Relaxed structures: CuAl5

In CuAl5, every Cu atom was replaced by Co, Ru or Rh. Each began in the structure of CuAl5, and the atoms and the lattice relaxed within its symmetry.

CuAl5 (P4/mmm), relaxed in rMS-RPBEl (VASP):
{"group": "P4/mmm", "cell": {"a": 2.854, "c": 11.4}, "sites": [["Al", "1d", 0.5, 0.5, 0.5], ["Al", "2g", 0, 0, 0.3252], ["Al", "2h", 0.5, 0.5, 0.1439], ["Cu", "1a", 0, 0, 0]]}

CuAl5 (P4/mmm), relaxed in r2SCAN+rVV10 (our DFT code):
{"group": "P4/mmm", "cell": {"a": 2.816, "c": 11.318}, "sites": [["Al", "1d", 0.5, 0.5, 0.5], ["Al", "2g", 0, 0, 0.3259], ["Al", "2h", 0.5, 0.5, 0.1457], ["Cu", "1a", 0, 0, 0]]}

CoAl5 (P4/mmm), relaxed in rMS-RPBEl (VASP):
{"group": "P4/mmm", "cell": {"a": 2.782, "c": 11.545}, "sites": [["Al", "1d", 0.5, 0.5, 0.5], ["Al", "2g", 0, 0, 0.3136], ["Al", "2h", 0.5, 0.5, 0.1285], ["Co", "1a", 0, 0, 0]]}

CoAl5 (P4/mmm), relaxed in r2SCAN+rVV10 (our DFT code):
{"group": "P4/mmm", "cell": {"a": 2.757, "c": 11.349}, "sites": [["Al", "1d", 0.5, 0.5, 0.5], ["Al", "2g", 0, 0, 0.3142], ["Al", "2h", 0.5, 0.5, 0.1301], ["Co", "1a", 0, 0, 0]]}

RuAl5 (P4/mmm), unstable to distortion according to a learned potential, relaxed in rMS-RPBEl (VASP):
{"group": "P4/mmm", "cell": {"a": 3.018, "c": 10.345}, "sites": [["Al", "1d", 0.5, 0.5, 0.5], ["Al", "2g", 0, 0, 0.3158], ["Al", "2h", 0.5, 0.5, 0.1348], ["Ru", "1a", 0, 0, 0]]}

RuAl5 (P4/mmm), unstable to distortion according to a learned potential, relaxed in r2SCAN+rVV10 (our DFT code):
{"group": "P4/mmm", "cell": {"a": 2.997, "c": 10.128}, "sites": [["Al", "1d", 0.5, 0.5, 0.5], ["Al", "2g", 0, 0, 0.3162], ["Al", "2h", 0.5, 0.5, 0.1368], ["Ru", "1a", 0, 0, 0]]}

RhAl5 (P4/mmm), relaxed in rMS-RPBEl (VASP):
{"group": "P4/mmm", "cell": {"a": 2.87, "c": 11.405}, "sites": [["Al", "1d", 0.5, 0.5, 0.5], ["Al", "2g", 0, 0, 0.321], ["Al", "2h", 0.5, 0.5, 0.1398], ["Rh", "1a", 0, 0, 0]]}

RhAl5 (P4/mmm), relaxed in r2SCAN+rVV10 (our DFT code):
{"group": "P4/mmm", "cell": {"a": 2.843, "c": 11.243}, "sites": [["Al", "1d", 0.5, 0.5, 0.5], ["Al", "2g", 0, 0, 0.3223], ["Al", "2h", 0.5, 0.5, 0.1422], ["Rh", "1a", 0, 0, 0]]}
